Orthorhombic Na2CrOF4 from first principles

The starting structure is that of Li2VOF4 (Cmcm), with V replaced by Cr, and Li replaced by Na.

VASP relaxed the atoms and the lattice in PBE+U, with PBE PAW potentials (O, F, Na_pv, Cr_pv), a 520 eV cutoff, Gaussian smearing of 0.05 eV, U = 3.7 eV on Cr d and 7×7×2 k-points along the computed cell's own vectors. r2SCAN was run once at that geometry, with no U, from the same starting spins. Its potential for Cr has the 3p shell in the core. The spins are collinear and spin–orbit coupling is left out, so no moment has an orbital part. An atom's moment is the part within a sphere round it, so the atoms' moments needn't add up to the cell's. In a test, such moments on V to Ni lay typically 0.2 to 0.4 μB from measured ordered moments. In a test, a search of spin orders like the one below ended with antiparallel spins for three in four known antiferromagnets, and with parallel ones for seven in eight ferromagnets.

Computing times, on virtual CPUs of a shared server
Method | k-points | Work | Runs | Total CPU time
PBE+U (VASP) | 7×7×2 | 1 cell of 16 atoms, relaxed | 4 | 7.8 h
r2SCAN (VASP) | 7×7×2 | 1 cell of 16 atoms, fixed geometry | 1 | 2.8 h
A total includes any relaxation, mostly from another method's geometry, and further runs for band edges, spin states, other properties or references, whose cells and meshes can differ.

In a metal, r2SCAN tends to overstate moments. The PBE+U formation energy is against the pure elements, each relaxed by the same method but with no U on Cr. It includes the fitted corrections of Wang et al. (2021) that the Materials Project uses: −0.687 eV for each O, −0.462 eV for each F and −1.999 eV for each Cr. In a test on known compounds, such values lay typically 0.05 eV per atom from measured enthalpies, and over 0.18 in one case of ten. It doesn't show whether the crystal is stable against other compounds.

Property | Method and value
Net spin moment of the 16-atom cell | PBE+U gives 4.00 μB, r2SCAN gives 4.00 μB
Formation energy | PBE+U gives −2.756 eV/atom
Volume | PBE+U gives 14.82 Å³ per atom

In PBE+U the state given has antiparallel spins that don't cancel, and no gap or one of under 0.1 eV. Its spins started with sizes of 4 μB on Cr. The crystal was first relaxed from a start with parallel spins, and one other pattern of signs was then tried at that geometry. The first state is the one given. The other had antiparallel spins that cancel, and lay within 1 meV per atom of Cr of it, above or below. So small a difference leaves the true order open. The relaxation kept the symmetry of the atoms and their starting spins. Any distortions of under 0.02 Å were then averaged out.

The crystal is orthorhombic (Cmcm). Its 16-atom cell in JSON:
{"lattice_angstrom": [[1.8351, -5.9177, 0.0], [1.8351, 5.9177, 0.0], [0.0, 0.0, 10.9164]], "species": ["O", "O", "F", "F", "F", "F", "F", "F", "F", "F", "Na", "Na", "Na", "Na", "Cr", "Cr"], "fractional": [[0.66, 0.34, 0.75], [0.34, 0.66, 0.25], [0.7299, 0.2701, 0.1181], [0.7299, 0.2701, 0.3819], [0.2701, 0.7299, 0.6181], [0.2701, 0.7299, 0.8819], [0.9571, 0.0429, 0.1236], [0.9571, 0.0429, 0.3764], [0.0429, 0.9571, 0.8764], [0.0429, 0.9571, 0.6236], [0.8647, 0.1353, 0.5594], [0.8647, 0.1353, 0.9406], [0.1353, 0.8647, 0.4406], [0.1353, 0.8647, 0.0594], [0.1555, 0.8445, 0.75], [0.8445, 0.1555, 0.25]]}

Spin moments in μB, in the same order of atoms:
PBE+U: −0.42 −0.42 0.00 0.00 0.00 0.00 0.00 0.00 0.00 0.00 0.00 0.00 0.00 0.00 2.44 2.44
r2SCAN: −0.33 −0.33 0.01 0.01 0.01 0.01 0.02 0.02 0.02 0.02 0.00 0.00 0.00 0.00 2.27 2.27